Relaxed structures: MgSe

In MgSe, a fraction x of the Mg atoms was replaced by Hg. Every composition used one cell of 8 atoms with 4 of these sites, and the atoms and the lattice relaxed.

MgSe (F-43m), relaxed in TM (VASP):
{"group": "F-43m", "cell": {"a": 5.918}, "sites": [["Mg", "4a", 0, 0, 0], ["Se", "4c", 0.25, 0.25, 0.25]]}

Mg3HgSe4 (P-43m), relaxed in r2SCAN (VASP):
{"group": "P-43m", "cell": {"a": 5.999}, "sites": [["Hg", "1a", 0, 0, 0], ["Mg", "3c", 0, 0.5, 0.5], ["Se", "4e", 0.2581, 0.2581, 0.2581]]}

MgHgSe2 (P-4m2), relaxed in r2SCAN (VASP):
{"group": "P-4m2", "cell": {"a": 4.315, "c": 5.981}, "sites": [["Hg", "1a", 0, 0, 0], ["Mg", "1c", 0.5, 0.5, 0.5], ["Se", "2g", 0, 0.5, 0.2656]]}

MgHgSe2 (P-4m2), relaxed in TM (VASP):
{"group": "P-4m2", "cell": {"a": 4.303, "c": 5.936}, "sites": [["Hg", "1a", 0, 0, 0], ["Mg", "1c", 0.5, 0.5, 0.5], ["Se", "2g", 0, 0.5, 0.2657]]}

MgHg3Se4 (P-43m), relaxed in PBEsol (VASP):
{"group": "P-43m", "cell": {"a": 6.094}, "sites": [["Hg", "3c", 0, 0.5, 0.5], ["Mg", "1a", 0, 0, 0], ["Se", "4e", 0.2448, 0.2448, 0.2448]]}

MgHg3Se4 (P-43m), relaxed in TM (VASP):
{"group": "P-43m", "cell": {"a": 6.101}, "sites": [["Hg", "3c", 0, 0.5, 0.5], ["Mg", "1a", 0, 0, 0], ["Se", "4e", 0.2431, 0.2431, 0.2431]]}

HgSe (F-43m), relaxed in TM (VASP):
{"group": "F-43m", "cell": {"a": 6.165}, "sites": [["Hg", "4a", 0, 0, 0], ["Se", "4c", 0.25, 0.25, 0.25]]}
